Relaxed structures: Ca2HfZrS6

One point defect at a time was put into Ca2HfZrS6: Ca interstitial; Zr interstitial. The perfect cell has 30 atoms. Its lattice was held, and the atoms relaxed.

A neutral Ca interstitial in Ca2HfZrS6 (R3), 30-atom cell, relaxed in PBE (Quantum ESPRESSO):
31
Lattice="-3.3983 5.8861 0 3.3983 5.8861 0 0 0 -17.9381" pbc="T T T"
S -1.059 5.919 -17.86
S 2.2 7.895 -17.86
S -1.141 9.73 -17.86
Hf 0 3.924 -16.526
Ca 0 0 -15.935
S 0.994 2.271 -14.942
S -1.929 3.89 -14.942
S 0.935 5.612 -14.942
Ca 0 7.848 -13.749
Zr 0 3.924 -13.125
S -1.109 1.935 -12.031
S 2.277 3.958 -12.031
S -1.168 5.879 -12.031
Hf 0 0 -10.682
Ca 0 7.848 -10.282
S 0.965 1.778 -9.112
S -2.341 4.161 -9.112
S 1.376 5.833 -9.112
Ca 0 3.924 -7.777
Zr 0 0 -7.663
S -1.101 5.934 -6.013
S 2.208 7.851 -6.013
S -1.107 9.759 -6.013
Hf 0 7.848 -4.732
Ca 0 0 -4.513
Ca 0 3.924 -4.165
S 1.084 6.198 -2.974
S -1.971 7.734 -2.974
S 0.887 9.612 -2.974
Ca 0 0 -1.37
Zr 0 7.848 -1.167

A neutral Zr interstitial in Ca2HfZrS6 (R3), 30-atom cell, relaxed in PBE (Quantum ESPRESSO):
31
Lattice="-3.3983 5.8861 0 3.3983 5.8861 0 0 0 -17.9381" pbc="T T T"
S -1.042 5.907 -17.89
S 2.202 7.916 -17.89
S -1.16 9.721 -17.89
Hf 0 3.924 -16.663
Ca 0 0 -15.989
S 0.975 2.272 -14.948
S -1.918 3.905 -14.948
S 0.943 5.595 -14.948
Ca 0 7.848 -13.783
Zr 0 3.924 -13.217
S -1.105 1.932 -12.003
S 2.277 3.963 -12.003
S -1.173 5.877 -12.003
Hf 0 0 -10.722
Ca 0 7.848 -10.263
S 0.968 1.739 -9.069
S -2.377 4.178 -9.069
S 1.408 5.855 -9.069
Ca 0 3.924 -7.793
Zr 0 0 -7.506
S -1.18 5.904 -5.94
S 2.274 7.798 -5.94
S -1.093 9.842 -5.94
Zr 0 0 -4.539
Hf 0 7.848 -4.499
Ca 0 3.924 -4.198
S 1.181 6.122 -3.021
S -2.085 7.689 -3.021
S 0.904 9.734 -3.021
Ca 0 0 -1.36
Zr 0 7.848 -1.337
